CoPdPt2Ni4Ge2Si2 (I4mm)

This crystal was derived from Pt2Ni2GeSi (P4mm) by replacing 50% of the Pt by Pd in an ordered pattern, then replacing 50% of the Pd by Co in an ordered pattern.

Structure relaxed by r2SCAN in our DFT code. Relaxed separately: the hybrid HSE06 (our DFT code), PBEsol (our DFT code) and the machine-learned potential MACE-MPA-0.

Computing times, on virtual CPUs of a shared AMD EPYC server
Method | k-points | One run
r2SCAN (our DFT code) | 7×7×7 | 1.9 min on 1 CPU
PBEsol (our DFT code) | 7×7×7 | 81 s on 1 CPU
mBEEF (VASP) | 7×7×7 | not given
r2SCAN+rVV10 (our DFT code) | 7×7×7 | 75 s on 1 CPU
HSEsol (our DFT code) | 7×7×7 | 65 s on 12 CPUs
HSE06 (our DFT code) | 7×7×7 | 61 s on 12 CPUs
MACE-MPA-0 | n/a | under 1 s on 1 CPU
One run is the wall time to compute the 12-atom cell from scratch, at fixed geometry with those k-points, plus any analysis of its bands, orbitals and charges, which differs between methods.

The properties listed below are for a state with no moment on Co or Ni. HSE06 tends to make a metal's bands too wide and its moments too large, so a GGA is often nearer to measurement. The density of states is a broadened average over interpolated bands, and can be 20% or more from the value at the Fermi level itself.

The crystal is tetragonal (I4mm). Its primitive cell in extended XYZ format, in Å:
12
Lattice="-4.9909 0 0 0 0 4.9909 2.4955 6.1062 -2.4955" pbc="T T T"
Si -2.495 1.55 0
Si 0 1.412 2.495
Ni 1.239 6.093 1.256
Ni -1.239 6.093 -1.256
Ni 1.239 6.093 -1.256
Ni -1.239 6.093 1.256
Ge 0 4.536 0
Ge -2.495 4.536 2.495
Pt 0 2.107 0
Pt -2.495 2.107 2.495
Co -2.495 3.812 0
Pd 0 3.77 2.495

Property | r2SCAN | HSE06 | PBEsol | MACE-MPA-0
Formation energy (eV/atom) | −0.437 | −0.510 | −0.520 | −0.444
Volume per atom (Å³) | 12.68 | 12.55 | 12.54 | 13.00
Bulk modulus (GPa) | n/a | 211 | 214 | 173
Density of states within 0.4 eV of E_F (states/eV per atom) | 0.39 | 0.21 | 0.41 | n/a
Shear modulus (GPa) | n/a | 74 | 63 | 36
Debye temperature from elasticity (K) | n/a | 374 | 347 | 266

It has no band gap in r2SCAN, and the states at the Fermi level are mainly Ni d and Co d. It has none in HSEsol or HSE06 either.

At 0 K, r2SCAN finds no imaginary vibration at the zone centre.